Relaxed structures: TaNbCo6

A uniaxial stress strained TaNbCo6 along [11-20]. Positive strain is tensile. The atoms and the rest of the lattice relaxed, so that the only stress is the imposed one.

TaNbCo6 (P-6m2), relaxed in PBE (VASP):
{"group": "P-6m2", "cell": {"a": 5.163, "c": 4.145}, "sites": [["Co", "3j", 0.3504, 0.1752, 0], ["Co", "3k", 0.5089, 0.0177, 0.5], ["Nb", "1b", 0, 0, 0.5], ["Ta", "1c", "1/3", "2/3", 0]]}

TaNbCo6 (P-6m2), -1.5% uniaxial strain along [11-20], relaxed in PBE (VASP):
{"group": "Amm2", "cell": {"a": 4.157, "b": 5.086, "c": 8.992}, "sites": [["Co", "2a", 0, 0, 0.8423], ["Co", "2b", 0.5, 0, 0.1573], ["Co", "4d", 0, 0.2388, 0.0785], ["Co", "4e", 0.5, 0.2383, 0.9217], ["Nb", "2b", 0.5, 0, 0.6683], ["Ta", "2a", 0, 0, 0.3317]]}

TaNbCo6 (P-6m2), -0.75% uniaxial strain along [11-20], relaxed in PBE (VASP):
{"group": "Amm2", "cell": {"a": 4.151, "b": 5.125, "c": 8.967}, "sites": [["Co", "2a", 0, 0, 0.8421], ["Co", "2b", 0.5, 0, 0.1576], ["Co", "4d", 0, 0.238, 0.0788], ["Co", "4e", 0.5, 0.2375, 0.9214], ["Nb", "2b", 0.5, 0, 0.6675], ["Ta", "2a", 0, 0, 0.3325]]}

TaNbCo6 (P-6m2), +0.75% uniaxial strain along [11-20], relaxed in PBE (VASP):
{"group": "Amm2", "cell": {"a": 4.139, "b": 5.202, "c": 8.92}, "sites": [["Co", "2a", 0, 0, 0.1584], ["Co", "2b", 0.5, 0, 0.842], ["Co", "4d", 0, 0.2364, 0.9206], ["Co", "4e", 0.5, 0.2359, 0.0792], ["Nb", "2b", 0.5, 0, 0.3341], ["Ta", "2a", 0, 0, 0.6659]]}

TaNbCo6 (P-6m2), +1.5% uniaxial strain along [11-20], relaxed in PBE (VASP):
{"group": "Amm2", "cell": {"a": 4.133, "b": 5.241, "c": 8.897}, "sites": [["Co", "2a", 0, 0, 0.1586], ["Co", "2b", 0.5, 0, 0.8418], ["Co", "4d", 0, 0.2355, 0.9203], ["Co", "4e", 0.5, 0.235, 0.0795], ["Nb", "2b", 0.5, 0, 0.3349], ["Ta", "2a", 0, 0, 0.6651]]}

TaNbCo6 (P-6m2), +1.5% uniaxial strain along [11-20], other dimensions held, relaxed in PBE (VASP):
{"group": "Amm2", "cell": {"a": 4.145, "b": 5.241, "c": 8.943}, "sites": [["Co", "2a", 0, 0, 0.1584], ["Co", "2b", 0.5, 0, 0.842], ["Co", "4d", 0, 0.2358, 0.9205], ["Co", "4e", 0.5, 0.2353, 0.0793], ["Nb", "2b", 0.5, 0, 0.3345], ["Ta", "2a", 0, 0, 0.6655]]}
